Relaxed structures: NbFe2

The amount of Hf in NbFe2 was varied, by putting it in place of one Nb atom in cells of 36 and 12 atoms. In each cell the atoms and the lattice relaxed.

NbFe2 (P63/mmc), spin-polarized, relaxed in PBEsol (VASP) (doubtful):
{"group": "P6_3/mmc", "cell": {"a": 4.7, "c": 7.732}, "sites": [["Fe", "2a", 0, 0, 0], ["Fe", "6h", 0.1708, 0.3415, 0.75], ["Nb", "4f", "1/3", "2/3", 0.066]]}

Hf substituting for Nb in NbFe2 (P63/mmc), 8.33% Hf, spin-polarized, relaxed in PBEsol (VASP) (doubtful):
{"group": "P31m", "cell": {"a": 8.15, "c": 7.751}, "sites": [["Fe", "3c", 0, 0.4964, 0.2503], ["Fe", "3c", 0, 0.664, 0.9999], ["Fe", "3c", 0, 0.6668, 0.5007], ["Fe", "3c", 0, 0.837, 0.7487], ["Fe", "6d", 0.1633, 0.335, 0.2511], ["Fe", "6d", 0.1707, 0.6671, 0.7498], ["Hf", "1a", 0, 0, 0.0639], ["Nb", "1a", 0, 0, 0.4367], ["Nb", "2b", "1/3", "2/3", 0.0656], ["Nb", "2b", "1/3", "2/3", 0.4338], ["Nb", "3c", 0, 0.3341, 0.5661], ["Nb", "3c", 0, 0.337, 0.9326]]}

Hf substituting for Nb in NbFe2 (P63/mmc), 25% Hf, spin-polarized, relaxed in PBEsol (VASP) (doubtful):
12
Lattice="4.7175 0 0 -2.3588 4.0855 0 0 0 7.7902" pbc="T T T"
Nb 0 2.724 0.551
Fe 1.203 0.694 1.961
Fe 3.515 0.694 1.961
Fe 2.359 2.697 1.961
Nb 0 2.724 3.377
Fe 0 0 3.882
Nb 2.359 1.362 4.392
Fe 0 1.395 5.824
Fe -1.15 3.388 5.824
Fe 1.15 3.388 5.824
Hf 2.359 1.362 7.294
Fe 0 0 7.786
